Relaxed structures from a DFT study of interstitial Ta in GeO2 (P3121)

They can include metastable forms and reference structures, such as a clean host or a free molecule. Learned potentials proposed many of the starting structures, and made any amorphous part.

A periodic cell (Ge24O48Ta, charge +3), relaxed in r2SCAN:
73
Lattice="-4.9875 -8.6387 0 -9.9751 0 0 0 0 -11.3487" pbc="T T T"
Ge -6.018 -1.885 -11.305
Ge -1.138 -1.908 -11.311
Ta -10.235 -6.709 -10.992
O -1.895 -0.394 -10.855
O -9.54 -4.946 -10.747
O -6.56 -0.323 -10.67
O -3.9 -4.81 -10.588
O -6.269 -3.378 -10.313
O -14.078 -7.597 -10.079
O -11.319 -2.921 -9.861
O -9.105 -7.638 -9.815
Ge -7.907 -0.082 -9.462
Ge -5.135 -4.471 -9.382
Ge -2.904 -0.208 -9.427
Ge -10.346 -4.243 -9.295
O -8.696 -1.594 -9.069
O -11.156 -5.83 -8.989
O -6.368 -5.691 -9.013
O -3.891 -1.595 -8.967
O -6.903 -8.361 -8.048
O -11.957 -8.288 -8.031
O -9.279 -4.02 -7.931
O -4.392 -4.043 -7.86
Ge -6.256 -6.787 -7.619
Ge -11.261 -6.79 -7.462
Ge -8.598 -2.432 -7.513
Ge -3.699 -2.474 -7.448
O -4.572 -6.917 -7.121
O -6.929 -2.665 -7.046
O -1.998 -2.696 -7.043
O -9.633 -7.071 -6.847
O -7.04 -6.117 -6.166
O -12.096 -5.88 -6.226
O -9.473 -1.613 -6.22
O -4.472 -1.651 -6.094
Ge -8.703 -6.174 -5.671
Ge -3.804 -6.121 -5.748
Ge -6.169 -1.857 -5.667
Ge -1.166 -1.869 -5.733
O -6.879 -0.27 -5.362
O -1.858 -0.296 -5.278
O -9.153 -4.568 -5.158
O -4.343 -4.54 -5.199
O -13.888 -7.186 -4.327
O -11.276 -2.828 -4.244
O -6.372 -2.826 -4.195
O -8.848 -7.263 -4.098
Ge -12.786 -8.492 -3.905
Ge -5.32 -4.172 -3.781
Ge -10.182 -4.113 -3.784
Ge -2.656 -0.026 -3.753
O -11.066 -5.585 -3.349
O -6.29 -5.571 -3.271
O -8.847 -1.109 -3.276
O -3.795 -1.213 -3.174
Ge -10.255 -7.049 -2.86
O -11.457 -8.297 -2.727
O -6.579 -8.244 -2.433
O -9.165 -3.759 -2.391
O -4.33 -3.875 -2.337
Ge -5.662 -6.778 -2.134
Ge -8.629 -2.155 -1.894
Ge -3.566 -2.372 -1.847
O -13.955 -7.073 -1.694
O -1.896 -2.653 -1.381
O -6.955 -2.458 -1.355
O -9.398 -7.023 -1.322
O -5.942 -6.064 -0.484
Ge -7.292 -4.767 -0.389
O -9.433 -1.615 -0.422
O -4.363 -1.649 -0.433
O -11.977 -6.419 -0.168
Ge -3.807 -6.406 -0.027

A periodic cell (Ge24O48Ta, charge +1), relaxed in r2SCAN:
73
Lattice="-4.9875 -8.6387 0 -9.9751 0 0 0 0 -11.3487" pbc="T T T"
Ge -5.914 -2.394 -11.264
O -5.008 -4.313 -10.991
O -6.48 -0.666 -11.007
O -8.92 -4.737 -10.78
O -1.795 -0.493 -10.797
Ta -11.407 -7.699 -10.176
O -9.088 -7.589 -10.193
O -13.209 -7.201 -10.193
O -11.286 -3.171 -10.146
O -6.54 -2.861 -9.646
Ge -10.089 -4.302 -9.535
Ge -2.951 -0.155 -9.502
Ge -14.56 -8.213 -9.392
Ge -5.603 -4.319 -9.296
O -3.899 -1.557 -9.057
O -11.037 -5.732 -9.029
O -8.623 -1.036 -8.9
O -6.586 -5.692 -8.825
O -11.256 -8.159 -8.282
O -4.329 -4.122 -8.067
O -9.274 -3.775 -8.088
O -7.175 -8.277 -7.985
Ge -3.68 -2.543 -7.592
Ge -8.584 -2.218 -7.614
Ge -6.37 -6.787 -7.457
Ge -10.976 -6.637 -7.447
O -4.625 -7.048 -7.119
O -1.981 -2.683 -7.146
O -9.31 -6.585 -6.973
O -7 -2.689 -6.995
O -12.064 -6.021 -6.236
O -4.447 -1.777 -6.204
O -9.489 -1.61 -6.211
O -6.874 -6.043 -5.94
Ge -1.178 -1.926 -5.754
Ge -3.754 -6.337 -5.723
Ge -6.111 -1.961 -5.665
Ge -8.567 -6.084 -5.455
O -6.75 -0.365 -5.267
O -1.823 -0.348 -5.296
O -4.352 -4.776 -5.175
O -9.166 -4.52 -4.973
O -13.805 -7.379 -4.307
O -8.882 -7.353 -4.284
O -11.365 -2.931 -4.307
O -6.254 -2.946 -4.207
Ge -7.714 -8.607 -3.827
Ge -5.326 -4.368 -3.755
Ge -7.701 -0.01 -3.815
Ge -10.289 -4.151 -3.652
O -3.82 -1.271 -3.35
O -11.274 -5.555 -3.186
O -8.655 -1.355 -3.217
O -6.453 -5.571 -3.15
O -11.582 -8.267 -2.486
O -6.579 -8.314 -2.505
O -4.206 -3.959 -2.41
O -9.353 -3.844 -2.2
Ge -10.717 -6.806 -2.079
Ge -3.577 -2.343 -1.993
O -8.968 -6.882 -1.786
Ge -6.101 -6.742 -1.84
Ge -8.503 -2.358 -1.772
O -1.878 -2.584 -1.575
O -4.408 -6.673 -1.418
O -6.885 -2.858 -1.322
Ge -3.569 -5.288 -0.564
O -4.334 -1.797 -0.507
O -9.405 -1.616 -0.427
O -10.947 -6.491 -0.31
O -6.874 -6.379 -0.288
Ge -8.624 -6.334 -0.117
Ge -11.097 -1.997 -0.1

A periodic cell (Ge24O48Ta, charge +5), relaxed in r2SCAN:
73
Lattice="-4.9875 -8.6387 0 -9.9751 0 0 0 0 -11.3487" pbc="T T T"
Ge -6.081 -2.013 -11.3
Ge -8.582 -6.127 -11.2
O -1.942 -0.326 -10.962
O -4.37 -4.492 -10.864
O -6.504 -0.309 -10.898
O -8.99 -4.486 -10.78
Ta -11.445 -7.199 -10.447
O -13.355 -7.13 -10.012
O -11.305 -2.883 -9.979
O -9.012 -7.35 -9.918
O -6.377 -2.902 -9.815
Ge -10.088 -4.009 -9.478
Ge -2.876 -0.078 -9.489
Ge -5.332 -4.25 -9.378
O -10.935 -5.606 -9.12
O -6.319 -5.673 -9.017
O -3.9 -1.374 -8.935
O -8.746 -1.12 -8.659
Ge -13.44 -8.069 -8.51
O -11.604 -7.877 -8.354
O -6.724 -8.301 -8.188
O -4.21 -4.034 -8.045
O -9.229 -3.839 -7.975
Ge -6.242 -6.727 -7.614
Ge -3.564 -2.455 -7.558
Ge -10.836 -6.468 -7.493
Ge -8.513 -2.354 -7.357
O -4.379 -7.059 -7.25
O -1.857 -2.644 -7.167
O -9.23 -6.836 -6.991
O -6.856 -2.757 -6.975
O -11.927 -5.845 -6.297
O -6.766 -6.122 -6.066
O -4.327 -1.81 -6.102
O -9.391 -1.628 -6.02
Ge -13.514 -6.29 -5.701
Ge -1.128 -1.935 -5.718
Ge -5.981 -2.075 -5.589
Ge -8.447 -6.254 -5.477
O -6.697 -0.493 -5.25
O -1.878 -0.397 -5.282
O -4.274 -4.799 -5.177
O -9.069 -4.656 -5.109
O -13.715 -7.417 -4.393
O -11.286 -2.966 -4.298
O -8.834 -7.383 -4.168
O -6.209 -3.084 -4.144
Ge -2.918 -0.237 -3.88
Ge -7.723 -0.145 -3.862
Ge -5.329 -4.543 -3.784
Ge -10.155 -4.194 -3.788
O -6.452 -5.821 -3.377
O -11.257 -5.563 -3.434
O -3.926 -1.604 -3.378
O -8.765 -1.409 -3.269
O -11.688 -8.269 -2.485
O -6.956 -8.552 -2.4
O -9.282 -3.975 -2.275
O -4.245 -4.249 -2.241
Ge -11.192 -6.652 -2.115
Ge -6.353 -6.969 -2.03
Ge -3.639 -2.493 -1.89
Ge -8.625 -2.397 -1.81
O -4.663 -7.001 -1.499
O -1.98 -2.77 -1.405
O -6.952 -2.643 -1.324
Ge -4.021 -5.539 -0.818
O -10.042 -6.829 -0.725
O -12.265 -6.064 -0.685
O -7.069 -6.117 -0.648
O -4.426 -1.788 -0.493
O -9.483 -1.625 -0.473
Ge -1.202 -1.862 -0.088

A periodic cell (Ge24O48Ta, charge +2, atomic moments summing to 0.8 μB), relaxed in r2SCAN:
73
Lattice="-4.9875 -8.6387 0 -9.9751 0 0 0 0 -11.3487" pbc="T T T"
O -9.873 -5.163 -11.023
O -1.786 -0.267 -10.901
O -6.686 -0.289 -10.848
Ta -11.632 -4.718 -10.408
O -3.657 -4.475 -10.397
O -10.966 -2.939 -10.131
O -13.912 -7.433 -9.962
Ge -8.633 -3.396 -10.013
O -6.131 -2.939 -9.993
O -8.884 -7.406 -9.933
Ge -12.736 -8.622 -9.462
Ge -2.757 -0.004 -9.43
Ge -5.044 -4.131 -9.277
O -6.093 -5.535 -9.074
O -8.577 -1.491 -8.974
O -3.623 -1.448 -8.93
O -11.516 -5.54 -8.807
O -8.875 -3.935 -8.268
O -6.701 -8.181 -8.099
O -11.767 -8.234 -8.044
O -4.263 -3.835 -7.743
Ge -6.069 -6.603 -7.646
Ge -11.168 -6.69 -7.463
Ge -8.432 -2.461 -7.414
Ge -3.498 -2.289 -7.369
O -9.461 -6.865 -7.145
O -4.401 -6.804 -7.132
O -1.823 -2.628 -6.992
O -6.737 -2.54 -6.987
O -6.948 -5.946 -6.26
O -11.937 -5.991 -6.052
O -9.315 -1.69 -6.12
O -4.326 -1.479 -6.04
Ge -8.593 -6.269 -5.721
Ge -3.671 -6.182 -5.652
Ge -10.972 -1.965 -5.578
Ge -5.987 -1.849 -5.544
O -1.678 -0.398 -5.163
O -9.241 -4.729 -5.147
O -4.245 -4.632 -5.058
O -6.681 -0.286 -5.122
O -8.835 -7.398 -4.378
O -13.932 -7.337 -4.348
O -11.221 -3.008 -4.179
O -6.287 -2.939 -4.185
Ge -2.873 -0.139 -3.895
Ge -7.893 -0.011 -3.872
Ge -10.224 -4.387 -3.72
Ge -5.349 -4.356 -3.712
O -8.824 -1.45 -3.469
O -6.455 -5.687 -3.369
O -3.799 -1.56 -3.393
O -11.363 -5.631 -3.193
O -7.017 -8.394 -2.382
O -12.083 -8.3 -2.331
O -9.219 -3.981 -2.313
O -4.411 -4.055 -2.222
Ge -6.345 -6.812 -2.012
Ge -8.571 -2.37 -1.994
Ge -11.333 -6.797 -1.884
Ge -3.654 -2.496 -1.911
O -4.68 -7.174 -1.544
O -9.709 -7.288 -1.43
O -6.938 -2.582 -1.37
O -2.046 -2.874 -1.204
O -9.462 -1.514 -0.702
O -7.214 -6.078 -0.629
O -12.267 -6.052 -0.486
O -4.379 -1.634 -0.545
Ge -1.127 -1.753 -0.159
Ge -8.823 -6.545 -0.112
Ge -4.176 -6.344 -0.028
Ge -6.045 -1.825 -0.05

A periodic cell (Ge24O48Ta, charge +4, atomic moments summing to 0.9 μB), relaxed in r2SCAN:
73
Lattice="-4.9875 -8.6387 0 -9.9751 0 0 0 0 -11.3487" pbc="T T T"
Ge -13.636 -6.38 -11.326
Ge -5.988 -1.875 -11.285
Ta -10.17 -6.802 -11.003
O -4.158 -4.793 -10.756
O -1.826 -0.376 -10.815
O -9.333 -4.998 -10.748
O -6.527 -0.286 -10.693
O -6.394 -3.346 -10.267
O -13.941 -7.502 -9.985
O -11.275 -3.002 -9.962
O -9.07 -7.697 -9.812
Ge -5.236 -4.516 -9.391
Ge -2.842 -0.237 -9.387
Ge -7.839 -0.072 -9.409
Ge -10.26 -4.242 -9.321
O -11.047 -5.847 -9.077
O -8.655 -1.574 -9.056
O -6.408 -5.75 -8.958
O -3.833 -1.641 -9.002
O -6.87 -8.405 -7.991
O -11.825 -8.291 -8.031
O -9.221 -4.016 -7.952
O -4.346 -4.095 -7.947
Ge -6.216 -6.833 -7.556
Ge -11.177 -6.761 -7.491
Ge -3.654 -2.534 -7.485
Ge -8.558 -2.427 -7.495
O -4.522 -6.969 -7.104
O -6.885 -2.68 -7.06
O -1.951 -2.726 -7.058
O -9.549 -7.016 -6.888
O -12.053 -5.818 -6.314
O -9.447 -1.628 -6.207
O -6.976 -6.156 -6.1
O -4.413 -1.69 -6.139
Ge -3.742 -6.109 -5.772
Ge -6.1 -1.888 -5.682
Ge -1.145 -1.9 -5.725
Ge -8.648 -6.184 -5.643
O -6.799 -0.288 -5.391
O -4.354 -4.547 -5.244
O -1.803 -0.324 -5.234
O -9.092 -4.578 -5.122
O -13.751 -7.114 -4.316
O -11.231 -2.861 -4.231
O -6.326 -2.822 -4.196
O -8.871 -7.31 -4.112
Ge -12.761 -8.509 -3.984
Ge -5.313 -4.213 -3.802
Ge -10.143 -4.145 -3.765
Ge -2.654 -0.055 -3.739
O -11.031 -5.6 -3.307
O -6.367 -5.545 -3.306
O -8.864 -1.093 -3.338
O -3.804 -1.263 -3.216
Ge -10.273 -7.108 -2.884
O -11.511 -8.319 -2.713
O -6.693 -8.199 -2.361
O -4.329 -3.921 -2.35
O -9.131 -3.751 -2.344
Ge -6.034 -6.62 -1.949
Ge -3.569 -2.414 -1.889
Ge -8.651 -2.09 -1.94
O -4.376 -6.943 -1.471
O -1.888 -2.628 -1.416
O -9.416 -7.131 -1.333
O -6.998 -2.512 -1.299
O -6.84 -5.898 -0.516
O -4.354 -1.683 -0.458
O -9.418 -1.598 -0.436
O -11.893 -6.355 -0.256
Ge -7.67 -4.373 -0.277
Ge -1.134 -1.889 0.001

A periodic cell (Ge24O48Ta, charge +1), relaxed in r2SCAN:
73
Lattice="-4.9875 -8.6387 0 -9.9751 0 0 0 0 -11.3487" pbc="T T T"
Ge -1.803 -1.938 -11.221
O -7.252 -0.814 -10.979
O -9.133 -4.667 -10.805
O -4.272 -4.6 -10.846
Ta -9.062 -0.366 -10.334
O -5.798 -8.274 -10.21
O -13.24 -7.229 -10.193
Ge -11.117 -7.722 -10.101
O -8.552 -7.402 -10.095
O -11.387 -3.152 -9.935
O -6.377 -3.118 -9.903
Ge -2.477 -0.048 -9.514
Ge -5.262 -4.367 -9.376
Ge -10.219 -4.337 -9.446
O -11.083 -5.818 -8.974
O -3.717 -1.285 -9.04
O -6.22 -5.756 -8.915
O -8.994 -1.29 -8.775
O -11.413 -8.287 -8.347
O -9.266 -3.966 -8.006
O -4.232 -3.914 -8.03
O -6.935 -8.286 -7.843
Ge -3.617 -2.31 -7.61
Ge -10.998 -6.833 -7.456
Ge -6.143 -6.768 -7.46
Ge -8.671 -2.421 -7.431
O -4.447 -7.047 -7.055
O -6.967 -2.578 -7.086
O -1.943 -2.526 -7.097
O -9.329 -6.893 -6.951
O -11.925 -6.081 -6.179
O -4.458 -1.662 -6.191
O -6.876 -5.936 -6.079
O -9.455 -1.715 -6.027
Ge -13.59 -6.34 -5.67
Ge -6.111 -1.949 -5.671
Ge -1.198 -1.866 -5.647
Ge -8.537 -6.199 -5.544
O -4.231 -4.751 -5.22
O -9.147 -4.604 -5.093
O -6.778 -0.412 -5.119
O -1.738 -0.302 -5.056
O -6.333 -3.065 -4.317
O -11.437 -2.999 -4.315
O -13.779 -7.338 -4.223
O -8.798 -7.283 -4.171
Ge -5.345 -4.455 -3.895
Ge -10.355 -4.291 -3.842
Ge -7.764 -0.029 -3.698
Ge -2.819 -0.017 -3.691
O -11.273 -5.75 -3.498
O -6.298 -5.853 -3.399
O -3.899 -1.367 -3.342
O -8.887 -1.268 -3.127
O -4.443 -4.086 -2.411
O -11.727 -8.241 -2.314
O -9.599 -3.914 -2.291
O -6.853 -8.339 -2.217
Ge -11.034 -6.644 -2.003
Ge -3.801 -2.502 -1.995
Ge -6.103 -6.771 -1.907
Ge -8.868 -2.413 -1.79
O -9.386 -6.855 -1.431
O -7.234 -2.932 -1.39
O -2.175 -2.799 -1.401
O -4.46 -7.084 -1.284
O -11.913 -5.724 -0.754
O -6.855 -5.897 -0.574
O -4.699 -1.795 -0.625
O -9.758 -1.646 -0.383
Ge -3.554 -6.032 -0.168
Ge -6.302 -2.24 -0.07
Ge -8.5 -6.195 -0.045

A periodic cell (Ge24O48Ta, charge +3), relaxed in r2SCAN:
73
Lattice="-4.9875 -8.6387 0 -9.9751 0 0 0 0 -11.3487" pbc="T T T"
Ge -1.379 -2.178 -11.336
O -7.393 -0.807 -11.021
O -4.318 -4.559 -10.885
O -9.178 -4.675 -10.811
O -1.326 -0.496 -10.565
Ta -9.111 -0.344 -10.457
O -13.495 -7.223 -10.068
Ge -11.077 -7.691 -9.958
O -8.634 -7.36 -10.019
O -11.439 -3.256 -9.973
O -6.438 -3.083 -9.894
Ge -10.196 -4.385 -9.397
Ge -5.301 -4.338 -9.408
Ge -7.595 -8.599 -9.316
O -3.654 -1.339 -9.061
O -6.162 -5.803 -8.969
O -11.045 -5.864 -8.906
O -9.073 -1.208 -8.876
O -11.359 -8.301 -8.247
O -4.27 -3.931 -8.051
O -9.255 -3.882 -8.02
O -6.631 -8.256 -7.909
Ge -3.615 -2.365 -7.593
Ge -8.686 -2.308 -7.48
Ge -6.004 -6.667 -7.422
Ge -10.943 -6.857 -7.332
O -6.988 -2.498 -7.135
O -1.933 -2.549 -7.12
O -9.234 -6.912 -6.958
O -4.329 -6.947 -7
O -4.464 -1.649 -6.225
O -11.835 -6.029 -6.088
O -6.813 -5.867 -6.079
O -9.482 -1.608 -6.091
Ge -6.119 -1.931 -5.699
Ge -1.203 -1.859 -5.665
Ge -13.513 -6.266 -5.576
Ge -8.474 -6.153 -5.552
O -9.181 -4.588 -5.153
O -6.735 -0.364 -5.156
O -4.149 -4.676 -5.142
O -1.829 -0.304 -5.135
O -6.34 -3.052 -4.342
O -11.407 -2.969 -4.309
O -13.753 -7.309 -4.169
O -8.747 -7.18 -4.142
Ge -10.387 -4.329 -3.893
Ge -5.294 -4.377 -3.84
Ge -7.833 -8.627 -3.732
Ge -7.726 -0.021 -3.734
O -11.334 -5.743 -3.452
O -6.202 -5.809 -3.338
O -3.989 -1.275 -3.335
O -8.825 -1.316 -3.23
O -6.844 -8.364 -2.271
O -11.75 -8.269 -2.296
O -9.582 -3.983 -2.34
O -4.428 -3.963 -2.343
Ge -11.081 -6.667 -1.981
Ge -8.73 -2.519 -1.976
Ge -6.11 -6.816 -1.907
Ge -3.906 -2.336 -1.943
O -9.453 -6.924 -1.362
O -7.133 -2.977 -1.427
O -2.225 -2.543 -1.426
O -4.552 -7.245 -1.079
O -11.97 -5.791 -0.689
O -6.869 -5.999 -0.527
O -9.644 -1.805 -0.514
O -4.75 -1.653 -0.537
Ge -3.619 -6.041 -0.11
Ge -6.34 -2.215 -0.058
Ge -8.533 -6.2 -0.05

A periodic cell (Ge54O108Ta, charge +3), relaxed in r2SCAN:
163
Lattice="7.4813 -4.3193 -11.3487 0 8.6387 -11.3487 7.4813 4.3193 11.3487" pbc="T T T"
O 8.08 2.608 -17.497
Ge 6.422 2.36 -16.978
O 5.782 3.939 -16.528
O 8.626 5.642 -15.74
O 3.66 5.558 -15.605
O 6.232 1.336 -15.545
Ge 9.715 4.358 -15.226
Ge 7.279 0.004 -15.082
Ge 4.755 4.267 -15.13
O 8.711 2.974 -14.776
O 6.109 7.215 -14.696
O 11.081 7.211 -14.708
O 5.721 4.621 -13.685
O 10.625 4.666 -13.737
O 8.228 0.422 -13.645
Ge 8.909 2.021 -13.321
Ge 11.304 6.216 -13.253
Ge 6.325 6.229 -13.238
O 3.047 6.023 -12.762
O 8.002 6.011 -12.763
O 5.434 1.425 -12.491
O 7.981 2.839 -12.027
O 5.517 6.976 -11.859
O 10.5 6.959 -11.862
Ge 6.344 2.596 -11.474
Ge 3.844 6.747 -11.367
Ge 8.827 6.698 -11.363
O 7.608 -0.818 -11.052
O 5.691 4.088 -10.893
O 13.198 8.228 -10.886
O 3.196 8.309 -10.871
O 8.214 8.273 -10.875
O 10.798 4.022 -10.843
Ta 5.886 -0.381 -10.487
O 6.382 1.396 -10.095
Ge 8.954 1.024 -9.978
O 8.662 5.618 -9.961
O 13.665 5.624 -9.953
O 8.608 -3.052 -9.934
O 11.234 1.389 -9.943
O 3.642 5.712 -9.94
Ge 12.183 8.493 -9.476
Ge 7.216 8.65 -9.466
Ge 4.698 4.408 -9.443
Ge 9.789 4.382 -9.438
Ge 2.216 8.604 -9.431
O 8.875 2.893 -8.978
O 3.754 2.983 -9.006
O 11.192 7.156 -8.954
O 6.184 7.316 -8.977
O 5.917 -1.264 -8.905
O 1.188 7.273 -8.943
O 8.574 0.467 -8.27
O 5.76 4.706 -8.073
O 3.219 9.045 -8.058
O 8.254 9 -8.079
O 13.181 8.995 -8.11
O 3.382 0.417 -8.037
O 10.701 4.648 -7.961
Ge 6.398 6.273 -7.566
Ge 6.284 -2.416 -7.541
Ge 3.943 2.021 -7.533
Ge 1.416 6.219 -7.543
Ge 11.39 6.2 -7.475
Ge 8.969 1.942 -7.387
O 7.993 -2.533 -7.208
O 5.625 1.777 -7.095
O 3.097 6.003 -7.071
O 8.073 6.01 -7.085
O 10.671 1.821 -7.011
O 13.063 5.956 -7.01
O 10.492 -1.625 -6.222
O 5.589 6.957 -6.159
O 5.525 -1.722 -6.127
O 3.11 2.669 -6.13
O 8.069 2.683 -6.096
O 13.161 2.659 -6.071
O 10.556 6.968 -6.131
Ge 8.819 -1.907 -5.765
Ge 1.432 2.406 -5.656
Ge 3.912 6.737 -5.68
Ge 8.871 6.723 -5.676
Ge 3.85 -1.97 -5.615
Ge 6.374 2.426 -5.636
Ge 11.482 2.457 -5.584
O 8.136 -0.356 -5.271
O 5.75 3.992 -5.157
O 3.299 8.328 -5.236
O 8.244 8.295 -5.209
O 3.265 -0.388 -5.131
O 0.812 3.966 -5.123
O 10.818 4.006 -5.082
O 1.194 1.336 -4.273
O 6.119 1.325 -4.28
O 11.165 1.332 -4.263
O 3.7 5.711 -4.253
O 8.686 5.677 -4.261
O 6.207 9.99 -4.297
Ge 7.107 -0.07 -3.86
Ge 12.104 -0.096 -3.856
Ge 2.221 0 -3.76
Ge 9.679 4.318 -3.77
Ge 4.72 4.363 -3.77
Ge 7.228 8.646 -3.808
O 8.579 2.997 -3.378
O 3.652 3.05 -3.284
O 11.286 7.172 -3.318
O 6.186 7.31 -3.327
O 8.664 11.613 -3.312
O 13.659 3.028 -3.216
O 8.098 0.319 -2.442
O 13.007 0.29 -2.37
O 5.721 4.704 -2.352
O 8.23 8.98 -2.389
O 3.19 0.415 -2.341
O 10.621 4.61 -2.286
Ge 13.793 1.785 -1.998
Ge 8.673 1.907 -2.006
Ge 3.805 1.997 -1.882
Ge 11.324 6.168 -1.889
Ge 6.408 6.265 -1.927
Ge 8.854 10.552 -1.911
O 0.438 1.376 -1.454
O 10.378 1.675 -1.536
O 8.072 6.008 -1.421
O 5.497 10.29 -1.423
O 5.456 1.764 -1.336
O 3.052 6.074 -1.348
O 12.843 2.488 -0.551
O 8.018 2.619 -0.532
O 2.839 2.699 -0.548
O 5.632 6.984 -0.5
O 10.559 6.961 -0.516
O 8.017 11.24 -0.515
Ge 1.252 2.132 -0.092
Ge 11.112 2.123 -0.053
Ge 6.351 2.432 0.027
Ge 8.883 6.723 -0.032
Ge 3.969 6.8 -0.024
Ge 6.352 10.969 -0.033
O 5.785 4.025 0.516
O 8.267 8.262 0.522
O 11.15 3.799 0.711
O 8.796 5.553 1.298
O 11.037 1.114 1.355
O 6.207 1.383 1.433
Ge 4.815 4.363 1.943
Ge 7.24 8.636 1.911
Ge 9.842 4.335 1.953
O 8.856 2.939 2.303
O 3.717 3.054 2.358
O 6.209 7.289 2.396
O 8.249 8.976 3.32
O 5.784 4.716 3.364
Ge 8.896 1.914 3.765
Ge 3.869 1.97 3.759
Ge 6.435 6.287 3.834
O 5.532 1.706 4.253
O 10.561 1.699 4.283
O 8.13 6.059 4.255
O 8.037 2.684 5.099
Ge 6.385 2.39 5.638
O 5.734 3.946 6.16

A periodic cell (Ge54O108Ta, charge +1), relaxed in r2SCAN:
163
Lattice="7.4813 -4.3193 -11.3487 0 8.6387 -11.3487 7.4813 4.3193 11.3487" pbc="T T T"
O 8.063 2.617 -17.508
Ge 6.404 2.368 -16.986
O 5.77 3.953 -16.538
O 8.672 5.66 -15.712
O 6.203 1.371 -15.539
Ge 9.76 4.363 -15.229
Ge 4.73 4.277 -15.148
Ge 7.211 0.032 -15.004
O 8.779 2.955 -14.825
O 6.076 7.193 -14.714
O 11.115 7.243 -14.698
O 5.704 4.619 -13.699
O 10.674 4.682 -13.749
O 8.211 0.473 -13.606
Ge 8.945 2.059 -13.326
Ge 6.324 6.222 -13.255
Ge 11.328 6.242 -13.252
O 3.04 6 -12.756
O 8.003 6.026 -12.777
O 5.499 1.601 -12.65
O 8.02 3.005 -12.126
O 5.518 6.949 -11.866
O 10.502 6.938 -11.858
Ge 6.404 2.659 -11.549
Ge 3.853 6.703 -11.357
Ge 8.828 6.7 -11.368
O 7.739 -0.765 -10.922
O 5.671 4.07 -10.864
O 3.236 8.275 -10.861
O 8.216 8.272 -10.869
O 13.227 8.25 -10.859
O 10.796 4.007 -10.838
Ta 5.863 -0.339 -10.348
Ge 8.763 0.93 -10.171
O 6.705 1.437 -10.242
O 8.661 5.621 -9.973
O 13.678 5.615 -9.951
O 8.63 -3.101 -9.917
O 11.344 1.409 -9.924
O 3.652 5.685 -9.922
Ge 12.14 8.551 -9.501
Ge 7.229 8.651 -9.45
Ge 4.669 4.345 -9.416
Ge 9.772 4.366 -9.441
Ge 2.251 8.578 -9.428
O 3.645 2.995 -8.958
O 8.78 2.966 -8.983
O 11.194 7.159 -8.994
O 6.196 7.305 -8.979
O 1.22 7.245 -8.95
O 5.938 -1.297 -8.798
O 8.478 0.432 -8.399
O 5.753 4.678 -8.067
O 13.145 8.94 -8.086
O 3.26 9.03 -8.059
O 10.715 4.655 -7.982
O 8.223 9.037 -8.046
Ge 6.401 6.245 -7.583
Ge 6.261 -2.485 -7.499
Ge 3.764 1.929 -7.54
Ge 8.894 1.897 -7.519
Ge 1.406 6.207 -7.538
Ge 11.388 6.216 -7.516
O 7.972 -2.651 -7.16
O 5.477 1.7 -7.156
O 3.086 5.992 -7.061
O 8.074 6.006 -7.089
O 10.576 1.768 -7.037
O 13.052 5.957 -7.014
O 10.478 -1.628 -6.255
O 7.978 2.567 -6.187
O 5.593 6.93 -6.173
O 10.551 6.97 -6.159
O 5.511 -1.776 -6.08
O 13.061 2.647 -6.095
O 3.044 2.678 -6.106
Ge 8.816 -1.936 -5.78
Ge 6.285 2.353 -5.731
Ge 3.921 6.716 -5.679
Ge 8.876 6.715 -5.68
Ge 3.817 -1.962 -5.611
Ge 1.372 2.421 -5.609
Ge 11.378 2.443 -5.627
O 8.094 -0.392 -5.331
O 5.718 3.928 -5.193
O 3.332 8.321 -5.246
O 8.248 8.284 -5.199
O 3.264 -0.379 -5.089
O 10.774 4.01 -5.105
O 0.738 3.965 -5.047
O 6.059 1.274 -4.345
O 11.104 1.341 -4.272
O 3.715 5.678 -4.263
O 8.669 5.66 -4.273
O 11.106 9.885 -4.251
O 6.185 9.98 -4.295
O 1.144 1.324 -4.245
Ge 7.068 -0.101 -3.919
Ge 2.172 -0.014 -3.755
Ge 12.11 -0.017 -3.793
Ge 4.724 4.317 -3.787
Ge 9.68 4.322 -3.752
Ge 7.215 8.64 -3.813
O 8.628 2.958 -3.389
O 11.225 7.202 -3.366
O 3.639 3.024 -3.276
O 6.168 7.303 -3.348
O 8.637 11.583 -3.304
O 13.571 3.096 -3.109
O 8.084 0.26 -2.522
O 5.743 4.682 -2.388
O 8.202 8.972 -2.382
O 3.114 0.392 -2.317
O 12.957 0.395 -2.298
O 10.63 4.655 -2.283
Ge 8.75 1.808 -2.058
Ge 3.772 1.961 -1.876
Ge 11.331 6.23 -1.909
Ge 6.401 6.256 -1.946
Ge 8.844 10.535 -1.896
Ge 13.62 1.923 -1.796
O 8.077 6.041 -1.472
O 0.302 1.459 -1.371
O 10.375 1.503 -1.438
O 5.423 1.691 -1.358
O 3.099 6.104 -1.388
O 5.521 10.328 -1.413
O 7.985 2.529 -0.626
O 10.54 7.05 -0.572
O 2.829 2.658 -0.54
O 5.633 6.989 -0.528
O 8.034 11.231 -0.491
O 12.714 2.683 -0.388
Ge 1.228 2.144 -0.046
Ge 6.346 2.37 -0.018
Ge 8.894 6.698 -0.047
Ge 3.978 6.781 -0.004
Ge 6.361 10.995 -0.006
Ge 10.64 2.367 0.113
O 5.796 3.968 0.473
O 8.274 8.234 0.532
O 11.637 4.708 1.122
O 8.807 5.481 1.212
O 11.039 1.183 1.402
O 6.187 1.346 1.409
Ge 9.937 4.258 1.794
Ge 4.849 4.343 1.91
Ge 7.244 8.616 1.91
O 3.743 3.034 2.328
O 8.761 2.984 2.315
O 6.198 7.285 2.395
O 8.233 8.967 3.334
O 5.793 4.686 3.356
O 10.482 4.71 3.451
Ge 3.882 1.975 3.741
Ge 8.864 1.982 3.758
Ge 6.384 6.279 3.835
O 10.524 1.718 4.294
O 5.539 1.753 4.273
O 8.062 6.103 4.302
O 8.035 2.687 5.157
Ge 6.374 2.428 5.675
O 5.739 3.982 6.224
